Computed properties of NbPtSi (P4/nmm)

This crystal was built from NbCoSi (P4/nmm) by replacing Co by Pt.

Method
The geometry is from r2SCAN (our DFT code, 500 eV cutoff) under symmetry constraints. Values from the hybrid HSE06 (our DFT code) follow a separate relaxation.

Computing times, on virtual CPUs of a shared AMD EPYC server
Method | k-points | One run
r2SCAN (our DFT code) | 11×11×6 | 50 s on 1 CPU
rMS-RPBEl (VASP) | 11×11×6 | not given
TPSS (VASP) | 11×11×6 | not given
HSE06 (our DFT code) | 9×9×5 | 43 s on 4 CPUs
One run is the wall time to compute the 6-atom cell from scratch, at fixed geometry with those k-points, plus any analysis of its bands, orbitals and charges, which differs between methods.

The plasma energy is the unscreened one, from the bands' slopes on the Fermi surface, which was sampled on a fine grid of its own, and not on the k-mesh. It is not the plasmon's energy, which is shifted by transitions between bands. Among metals that have been measured, Drude fits to optical data mostly come within 10% of such values for simple and noble metals. They are up to about 40% lower for transition metals and their compounds, and lower still for strongly correlated ones. The mean over directions is a root mean square. Spin-orbit coupling can matter with Pt: in tests on metals with 5d elements, it lowered the plasma energy by 5% typically and 17% at most. The resistivity is only the part that phonons cause in a perfect, ordered crystal, by the Boltzmann equation with harmonic phonons and no thermal expansion. In tests, half of 74 compounds measured 1.1 to 2 times r2SCAN's value, or 1.2 to 2.1 times PBEsol's, in part from their defects. A quarter measured more, carbides often several times as much, and a few about a third less than was computed. Spin-orbit coupling is left out, and can matter with Pt: in tests with Ta, W, Re, Ir and Pt, leaving it out put the resistivity 4 to 36% low. The mean over directions is the inverse of the mean conductivity, and is near a polycrystal's value. HSE06 tends to make a metal's bands too wide and its moments too large, so a GGA is often nearer to measurement.

Structure
{"space_group": "P4/nmm (No. 129, origin choice 1)", "abc_angstrom": [3.752, 3.752, 6.615], "angles": [90, 90, 90], "sites": [["Si", "2c", 0, 0.5, 0.249], ["Pt", "2a", 0, 0, 0], ["Nb", "2c", 0.5, 0, 0.3659]]}

Properties
Method | Formation energy (eV/atom) | Volume per atom (Å³) | Resistivity from phonons at 300 K (mean over directions), in μΩ cm | Drude plasma energy (mean over directions), in eV
r2SCAN | −0.685 | 15.52 | 35.4 | 4.22
HSE06 | −0.782 | 15.33 | n/a | n/a

It has no band gap in r2SCAN, and the states at the Fermi level are mainly Nb d and Pt d. It has none in HSE06 either.

Experiment
A sample of this composition has been made, with a cell that fits Pnma (quoted by Ackerbauer, 2009).

Stability
At 0 K, r2SCAN finds no imaginary vibration in a supercell of 192 atoms.